Relaxed structures: SrCuAgGeS3Se

In SrCuAgGeS3Se, every Sr atom was replaced by Ba or Pb. Each began in the structure of SrCuAgGeS3Se, and the atoms and the lattice relaxed within its symmetry.

BaCuAgGeS3Se (P1), relaxed in PBEsol (our DFT code):
8
Lattice="6.1274 0.1272 -0.1852 -1.2831 6.1625 0.2514 -2.6415 -2.8539 4.86" pbc="T T T"
Cu -0.082 0.17 0.474
Se 0.625 5.103 0.594
Ge 2.794 -0.111 2.336
S 2.173 2.031 2.408
Ba -0.923 2.911 2.445
S -1.092 -0.346 2.476
S 2.027 -1.185 4.156
Ag -0.602 -0.736 4.839

BaCuAgGeS3Se (P1), relaxed in HSE06 (our DFT code):
8
Lattice="6.2383 0.1627 -0.1747 -1.2725 6.2817 0.2701 -2.6949 -2.913 4.9191" pbc="T T T"
Cu -0.094 0.138 0.437
Se 0.673 5.201 0.695
Ge 2.842 -0.096 2.378
S 2.236 2.036 2.425
S -1.169 -0.377 2.497
Ba -0.921 2.948 2.538
S 2.093 -1.149 4.196
Ag -0.569 -0.621 4.891

PbCuAgGeS3Se (P1), relaxed in r2SCAN (GPAW):
8
Lattice="6.1851 0.2009 -0.1222 -1.2219 6.1023 0.1217 -2.6471 -2.9586 4.8296" pbc="T T T"
Se 0.72 5.023 0.737
Pb -0.8 2.657 2.355
S -1.234 -0.165 2.537
S 1.995 2.145 2.493
Ge 2.736 0.028 2.56
S 2.178 -1.087 4.426
Cu 2.432 3.32 4.44
Ag -0.442 -1.109 4.691

PbCuAgGeS3Se (P1), relaxed in HSE06 (our DFT code):
8
Lattice="6.2475 0.1845 -0.1627 -1.2532 6.1703 0.1724 -2.6968 -2.9479 4.8253" pbc="T T T"
Se 0.704 5.11 0.776
Pb -0.794 2.652 2.355
Ge 2.737 0.04 2.541
S 1.982 2.146 2.477
S -1.3 -0.127 2.572
S 2.18 -1.085 4.39
Cu 2.388 3.361 4.435
Ag -0.427 -1.023 4.707

BaCuAgGeS3Se (P1), held on the lattice of SrCuAgGeS3Se, relaxed in PBEsol (our DFT code):
8
Lattice="6.0644 0.1649 0.0453 -1.2269 5.9191 -0.0534 -2.4521 -2.9616 4.6992" pbc="T T T"
Ag 2.405 2.875 0.033
Cu 4.385 5.618 0.011
Se 0.716 4.832 0.43
S -0.995 -0.558 2.23
Ba -0.76 2.626 2.239
Ge 2.867 -0.203 2.445
S 2.237 1.924 2.569
S 2.089 -1.291 4.217

BaCuAgGeS3Se (P1), held on the lattice of SrCuAgGeS3Se, relaxed in HSE06 (our DFT code):
8
Lattice="6.224 0.3187 0.0961 -1.1136 6.0739 -0.0833 -2.5478 -3.1295 4.7085" pbc="T T T"
Ag 2.428 2.86 0.021
Cu 4.757 6.01 0.023
Se 0.896 4.995 0.476
S -1.075 -0.598 2.232
Ba -0.717 2.698 2.255
Ge 2.953 -0.135 2.473
S 2.343 1.982 2.571
S 2.197 -1.222 4.24
